CaTiSeO6 (P312)

This crystal was derived from CaGeSeO6 (P312) by replacing Ge by Ti.

r2SCAN: meta-GGA DFT (VASP), gave the structure
HSE06: hybrid DFT (VASP), relaxed for itself
PBEsol: plane-wave DFT (VASP), relaxed for itself

Computing times, on virtual CPUs of a shared Intel Xeon server
Method | k-points | One run
r2SCAN (VASP) | 6×6×5 | not given
PBEsol (VASP) | 6×6×5 | not given
TASK (GPAW) | 6×6×5 | 4.1 min on 2 CPUs
TASK (VASP) | 6×6×5 | not given
DD-PBE0 (VASP) | 3×3×3 | not given
HSE06 (VASP) | 3×3×3 | not given
RPA@r2SCAN (VASP) | n/a | not given
PBEsol+DMFT (w2dynamics) | 10×10×10 | not given
One run is the wall time to compute the 9-atom cell from scratch, at fixed geometry with those k-points, plus any analysis of its bands, orbitals and charges, which differs between methods. One run of DD-PBE0 (VASP) leaves out the run for its permittivity. Semilocal runs correct the energies, forces and stresses of HSE06 (VASP) for a coarse k-mesh, and a single run's time leaves them out. The RPA's time for a cell covers about twenty starts of its program, on the primitive cell and several k-meshes, which count as one run. DMFT's k-points and times are for primitive cells, which can have fewer atoms, and one run covers its bands and all the iterations of its loop.

The HSE06 k-mesh is coarse, which can put its gap about 0.05 eV off.

Property | r2SCAN | HSE06 | PBEsol
Band gap (eV) | 2.47 | 3.84 | 1.92
Formation energy (eV/atom) | −2.248 | −2.129 | −2.151
Volume per atom (Å³) | 12.06 | 12.00 | 12.00
Mean static permittivity | n/a | n/a | 15.0
Bulk modulus (GPa) | 119 | n/a | 114
Harmonic-mean electron mass (m_e) | 0.736 | 0.740 | 0.668

In r2SCAN the gap is indirect; the valence edge is mainly O p; the conduction edge is mainly Ti d and O p. TASK in the program VASP disagrees on the harmonic-mean electron mass, giving 0.942 m_e. Dynamical mean-field theory (PBEsol+DMFT in w2dynamics; U = 4.6 eV and J = 0.57 eV on Ti d; a static U of 8 eV on O p and 3 eV on Se p) describes the paramagnet at 600 K. Such results depend on U and J, and a gap is typically 0.6 eV off. The paramagnet is an insulator, whose states are 2% Ti d just below the gap and 58% just above. It has a gap of about 3.8 eV and no large unscreened d moment.

At 0 K, PBEsol finds no imaginary vibration at the zone centre. The RPA's numerical error is about 5 meV per atom in a crystal with a clear gap and 15 in one without, or at times three times that, so it doesn't resolve smaller differences. In RPA@r2SCAN (VASP), at the r2SCAN geometry, this crystal's formation energy from the elements is −2.195 eV/atom.

The crystal is trigonal (P312). Its primitive cell in POSCAR format:
CaTiSeO6
1.0
5.0063 0 0
-2.5032 4.3356 0
0 0 5.002
O Ca Ti Se
6 1 1 1
Direct
0.3874 0.0233 0.7056
0.9767 0.3641 0.7056
0.6359 0.6126 0.7056
0.9767 0.6126 0.2944
0.6359 0.0233 0.2944
0.3874 0.3641 0.2944
0 0 0
0.3333 0.6667 0.5
0.6667 0.3333 0.5

Ca has 6 O at 2.39 Å; Ti has 6 O at 1.96 Å; Se has 6 O at 1.80 Å.